Relaxed structures: Cd3ZnS2Se2

Biaxial strain was applied to Cd3ZnS2Se2 in the (001) plane. Positive strain is tensile. Indices refer to the conventional cell of the ordered crystal (Pm). The atoms and the rest of the lattice relaxed, so that the only stress is the imposed one.

Cd3ZnS2Se2 (Pm), relaxed in PBEsol (VASP):
{"group": "Pm", "cell": {"a": 7.155, "b": 4.128, "c": 7.183, "beta": 109.62}, "sites": [["Cd", "1a", 0.4906, 0, 0.4951], ["Cd", "1b", 0.0062, 0.5, 0.4992], ["Cd", "1b", 0.4916, 0.5, 0.9987], ["S", "1a", 0.3583, 0, 0.12], ["S", "1b", 0.3774, 0.5, 0.6263], ["Se", "1a", 0.8792, 0, 0.6436], ["Se", "1b", 0.8851, 0.5, 0.1122], ["Zn", "1a", 0.0115, 0, 0.005]]}

Cd3ZnS2Se2 (Pm), -2.4% biaxial strain in the (001) plane, relaxed in PBEsol (VASP):
{"group": "Pm", "cell": {"a": 6.984, "b": 4.029, "c": 7.296, "beta": 108.76}, "sites": [["Cd", "1a", 0.4905, 0, 0.4875], ["Cd", "1b", 0.0026, 0.5, 0.4963], ["Cd", "1b", 0.489, 0.5, 0.9891], ["S", "1a", 0.3612, 0, 0.1226], ["S", "1b", 0.3781, 0.5, 0.6271], ["Se", "1a", 0.8812, 0, 0.6526], ["Se", "1b", 0.8857, 0.5, 0.1188], ["Zn", "1a", 0.0117, 0, 0.006]]}

Cd3ZnS2Se2 (Pm), -1.2% biaxial strain in the (001) plane, relaxed in PBEsol (VASP):
{"group": "Pm", "cell": {"a": 7.07, "b": 4.079, "c": 7.238, "beta": 109.21}, "sites": [["Cd", "1a", 0.4905, 0, 0.4917], ["Cd", "1b", 0.0046, 0.5, 0.4974], ["Cd", "1b", 0.4903, 0.5, 0.9945], ["S", "1a", 0.3595, 0, 0.1215], ["S", "1b", 0.3779, 0.5, 0.6271], ["Se", "1a", 0.8803, 0, 0.6476], ["Se", "1b", 0.8854, 0.5, 0.1151], ["Zn", "1a", 0.0114, 0, 0.005]]}

Cd3ZnS2Se2 (Pm), +1.2% biaxial strain in the (001) plane, relaxed in PBEsol (VASP):
{"group": "Pm", "cell": {"a": 7.128, "b": 4.178, "c": 7.241, "beta": 110.05}, "sites": [["Cd", "1a", 0.4983, 0, 0.4909], ["Cd", "1b", 0.0026, 0.5, 0.4928], ["Cd", "1b", 0.5011, 0.5, 0.0076], ["S", "1a", 0.1185, 0, 0.3572], ["S", "1b", 0.6253, 0.5, 0.377], ["Se", "1a", 0.6397, 0, 0.8782], ["Se", "1b", 0.1094, 0.5, 0.8846], ["Zn", "1a", 0.0051, 0, 0.0118]]}

Cd3ZnS2Se2 (Pm), +2.4% biaxial strain in the (001) plane, relaxed in PBEsol (VASP):
{"group": "Pm", "cell": {"a": 7.076, "b": 4.227, "c": 7.327, "beta": 110.46}, "sites": [["Cd", "1a", 0.5015, 0, 0.4915], ["Cd", "1b", 0.0057, 0.5, 0.4935], ["Cd", "1b", 0.503, 0.5, 0.0089], ["S", "1a", 0.117, 0, 0.3564], ["S", "1b", 0.624, 0.5, 0.3764], ["Se", "1a", 0.6363, 0, 0.8773], ["Se", "1b", 0.1069, 0.5, 0.8839], ["Zn", "1a", 0.0056, 0, 0.0121]]}

Cd3ZnS2Se2 (Pm), +2.4% biaxial strain in the (001) plane, other dimensions held, relaxed in PBEsol (VASP):
{"group": "Pm", "cell": {"a": 7.202, "b": 4.227, "c": 7.327, "beta": 110.06}, "sites": [["Cd", "1a", 0.4987, 0, 0.4911], ["Cd", "1b", 0.0016, 0.5, 0.4921], ["Cd", "1b", 0.5017, 0.5, 0.008], ["S", "1a", 0.1187, 0, 0.3572], ["S", "1b", 0.6249, 0.5, 0.3767], ["Se", "1a", 0.6395, 0, 0.8784], ["Se", "1b", 0.1102, 0.5, 0.8846], ["Zn", "1a", 0.0047, 0, 0.0119]]}
